Computed properties of Cd6Hg2Se5Te3 (P3m1)

Cd6Hg2Se5Te3 was built from Cd6Zn2Se5Te3 (P3m1; itself made from CdSe by substitution) by replacing Zn by Hg.

Method
Structure relaxed by r2SCAN in the program VASP. Also run on that structure: the hybrid HSE06 (VASP). Relaxed separately: PBEsol (VASP).

Computing times, on virtual CPUs of a shared AMD EPYC server
Method | k-points | One run
r2SCAN (VASP) | 7×7×1 | not given
r2SCAN (GPAW) | 7×7×1 | 4 min on 8 CPUs
PBEsol (VASP) | 7×7×1 | not given
r2SCAN0 (VASP) | 4×4×1 | not given
HSE06 (VASP) | 4×4×1 | not given
One run is the wall time to compute the 16-atom cell from scratch, at fixed geometry with those k-points, plus any analysis of its bands, orbitals and charges, which differs between methods. Semilocal runs correct the energies, forces and stresses of HSE06 (VASP) for a coarse k-mesh, and a single run's time leaves them out.

Spin-orbit coupling is left out of the properties listed below, though the crystal holds Hg and Te. The HSE06 k-mesh is coarse, which can put its gap about 0.1 eV off.

Structure
The crystal is trigonal (P3m1). Its primitive cell in fractional coordinates:
a, b, c = 4.461, 4.461, 29.146 Å; α, β, γ = 90°, 90°, 120°
Hg 0 0 0.1287
Hg 0 0 0.8736
Se 0 0 0.2205
Se 0.6667 0.3333 0.3392
Se 0 0 0.7266
Se 0 0 0.9663
Se 0.6667 0.3333 0.8454
Cd 0.6667 0.3333 0.2476
Cd 0 0 0.3667
Cd 0.6667 0.3333 0.5013
Cd 0 0 0.6354
Cd 0.6667 0.3333 0.7537
Cd 0.6667 0.3333 0.993
Te 0.6667 0.3333 0.0911
Te 0 0 0.4642
Te 0.6667 0.3333 0.5983

Stability
At 0 K, the machine-learned potential PET-OMAD-S finds no imaginary vibration in a supercell of 64 atoms.

Properties
Property | Method and value
Band gap (eV) | r2SCAN gives 0.00, HSE06 gives 0.32, PBEsol gives 0.00
Formation energy (eV/atom) | r2SCAN gives −0.547, PBEsol gives −0.394
Volume per atom (Å³) | r2SCAN gives 31.39, PBEsol gives 30.60

It has no band gap in r2SCAN. r2SCAN0 typically makes a semiconductor's gap 0.7 eV too wide. The hybrid r2SCAN0 in the program VASP disagrees on the band gap, giving 1.15 eV. GAM in the program VASP disagrees on the volume per atom, giving 34.43 Å³. mBJ in the program VASP has no result, as it failed a test of convergence.